Relaxed structures: MoReTe4

In MoReTe4 at 4 GPa, every Mo atom was replaced by Ti or W. Each began in the structure of MoReTe4, and the atoms and the lattice relaxed at 4 GPa within its symmetry.

MoReTe4 (P-6m2), at 4 GPa, relaxed in LDA (VASP):
{"group": "P-6m2", "cell": {"a": 3.42, "c": 13.141}, "sites": [["Mo", "1b", 0, 0, 0.5], ["Re", "1c", "1/3", "2/3", 0], ["Te", "2g", 0, 0, 0.1366], ["Te", "2h", "1/3", "2/3", 0.3622]]}

TiReTe4 (P-6m2), at 4 GPa, relaxed in rev-vdW-DF2 (Quantum ESPRESSO):
{"group": "P-6m2", "cell": {"a": 3.61, "c": 12.949}, "sites": [["Re", "1c", "1/3", "2/3", 0], ["Te", "2g", 0, 0, 0.1328], ["Te", "2h", "1/3", "2/3", 0.3624], ["Ti", "1b", 0, 0, 0.5]]}

TiReTe4 (P-6m2), at 4 GPa, relaxed in LDA (VASP):
{"group": "P-6m2", "cell": {"a": 3.533, "c": 12.743}, "sites": [["Re", "1c", "1/3", "2/3", 0], ["Te", "2g", 0, 0, 0.1348], ["Te", "2h", "1/3", "2/3", 0.3611], ["Ti", "1b", 0, 0, 0.5]]}

TiReTe4 (P-6m2), at 4 GPa, relaxed in r2SCAN+rVV10 (VASP):
{"group": "P-6m2", "cell": {"a": 3.628, "c": 13.002}, "sites": [["Re", "1c", "1/3", "2/3", 0], ["Te", "2g", 0, 0, 0.1284], ["Te", "2h", "1/3", "2/3", 0.364], ["Ti", "1b", 0, 0, 0.5]]}

WReTe4 (P-6m2), at 4 GPa, relaxed in rev-vdW-DF2 (Quantum ESPRESSO):
{"group": "P-6m2", "cell": {"a": 3.503, "c": 13.326}, "sites": [["Re", "1c", "1/3", "2/3", 0], ["Te", "2g", 0, 0, 0.1339], ["Te", "2h", "1/3", "2/3", 0.3627], ["W", "1b", 0, 0, 0.5]]}

WReTe4 (P-6m2), at 4 GPa, relaxed in LDA (VASP):
{"group": "P-6m2", "cell": {"a": 3.425, "c": 13.176}, "sites": [["Re", "1c", "1/3", "2/3", 0], ["Te", "2g", 0, 0, 0.1357], ["Te", "2h", "1/3", "2/3", 0.3619], ["W", "1b", 0, 0, 0.5]]}

WReTe4 (P-6m2), at 4 GPa, relaxed in r2SCAN+rVV10 (VASP):
{"group": "P-6m2", "cell": {"a": 3.541, "c": 13.236}, "sites": [["Re", "1c", "1/3", "2/3", 0], ["Te", "2g", 0, 0, 0.1287], ["Te", "2h", "1/3", "2/3", 0.3653], ["W", "1b", 0, 0, 0.5]]}
